Relaxed structures: In5P2As3

One point defect at a time was put into In5P2As3: As-on-P antisite (site 1 of 2); As vacancy (site 2 of 3). The perfect cell has 30 atoms. Its lattice was held, and the atoms relaxed.

In5P2As3 (Cm), relaxed in PBE (VASP):
{"group": "Cm", "cell": {"a": 7.467, "b": 4.311, "c": 17.777, "beta": 98.05}, "sites": [["As", "2a", 0.1009, 0.5, 0.8027], ["As", "2a", 0.1993, 0, 0.5982], ["As", "2a", 0.4001, 0, 0.2004], ["In", "2a", 0.0492, 0, 0.1476], ["In", "2a", 0.1516, 0.5, 0.9547], ["In", "2a", 0.2499, 0, 0.7499], ["In", "2a", 0.3483, 0.5, 0.5451], ["In", "2a", 0.4508, 0, 0.3522], ["P", "2a", 0.0003, 0, 0.0008], ["P", "2a", 0.2995, 0.5, 0.3984]]}

A neutral As-on-P antisite (site 1 of 2) in In5P2As3 (Cm), 30-atom cell, relaxed in PBE (VASP):
30
Lattice="-6.4665 -3.7335 0 0 -7.4669 0 2.1555 1.2445 17.6017" pbc="T T T"
P -4.311 -7.467 0.019
P -2.155 -3.733 0.019
As 0 0 0.012
In -4.312 -7.467 2.603
In -2.156 -3.734 2.603
In -0.001 0 2.665
As -4.301 -4.984 3.545
As -0.001 -4.966 3.545
As -2.166 -1.251 3.545
In -4.305 -4.983 6.213
In -0.001 -4.97 6.213
In -2.161 -1.248 6.213
P -2.152 -6.225 7.02
P -4.316 -2.492 7.015
P 0 -2.484 7.02
In -2.154 -6.223 9.598
In -4.313 -2.49 9.59
In 0 -2.488 9.598
As -4.311 -7.47 10.521
As -2.158 -3.732 10.521
As 0.002 0.001 10.525
In -4.31 -7.469 13.185
In -2.157 -3.732 13.185
In 0.003 0.001 13.188
As -4.31 -4.984 14.109
As -0.005 -4.974 14.109
As -2.15 -1.241 14.11
In -4.311 -5.038 16.778
In -0.051 -4.948 16.778
In -2.104 -1.215 16.778

A neutral As vacancy (site 2 of 3) in In5P2As3 (Cm), 30-atom cell, spin-polarized, relaxed in PBE (VASP):
29
Lattice="-6.4665 -3.7335 0 0 -7.4669 0 2.1555 1.2445 17.6017" pbc="T T T"
P -0.003 -0.001 0.009
In -4.31 -7.467 2.601
In -2.155 -3.733 2.601
In 0.001 0 2.625
As -4.302 -4.984 3.539
As 0 -4.967 3.539
As -2.163 -1.249 3.54
In -4.315 -4.979 6.242
In -0.003 -4.981 6.242
In -2.16 -1.247 6.244
P -2.14 -6.236 7.06
P -4.336 -2.504 7.064
P -0.004 -2.468 7.06
In -1.847 -6.396 9.681
In -4.643 -2.681 9.686
In 0.004 -2.135 9.681
As -4.308 -7.474 10.398
As -2.16 -3.727 10.398
In -4.304 -7.463 13.038
In -2.149 -3.729 13.038
In 0.007 0.004 13.431
As -4.257 -5.001 14.075
As 0.007 -4.92 14.075
As -2.196 -1.268 14.076
In -4.31 -4.975 16.788
In 0.003 -4.978 16.788
In -2.158 -1.246 16.79
P -2.155 -6.221 17.594
P 0.001 -2.489 17.594
